Computed properties of VWMo2S8 (P3m1)

This crystal was derived from NbWMo2S8 (P3m1; itself made from MoS2 by substitution) by replacing Nb by V.

The geometry is from PBE+D3(BJ) (VASP, 500 eV cutoff) under symmetry constraints.

Computing times, on virtual CPUs of a shared server
Method | k-points | One run
PBE+D3(BJ) (VASP) | 11×11×1 | 4 min on 6 CPUs
One run is the wall time to compute the 12-atom cell from scratch, at fixed geometry with those k-points, plus any analysis of its bands, orbitals and charges, which differs between methods.

The density of states is a broadened average over interpolated bands, and can be 20% or more from the value at the Fermi level itself. The formation energy's elemental references include the S8 molecule. The spins were started parallel, and another order may lie lower.

The crystal is trigonal (P3m1). Its primitive cell in fractional coordinates:
a, b, c = 3.148, 3.148, 23.908 Å; α, β, γ = 90°, 90°, 120°
S 0.3333 0.6667 0.6886
S 0.6667 0.3333 0.8099
S 0.3333 0.6667 0.5568
S 0.6667 0.3333 0.9408
S 0.3333 0.6667 0.1928
S 0.6667 0.3333 0.3127
S 0.3333 0.6667 0.062
S 0.6667 0.3333 0.4365
V 0.3333 0.6667 0.3745
Mo 0.3333 0.6667 0.8753
Mo 0.6667 0.3333 0.1274
W 0.6667 0.3333 0.6227

Property | PBE+D3(BJ)
Formation energy (eV/atom) | −0.988
Spin moment per atom (μB) | 0.07
Volume per atom (Å³) | 17.10
Density of states within 0.4 eV of E_F (states/eV per atom) | 0.16

It has no band gap in PBE+D3(BJ), and the states at the Fermi level are mainly V d.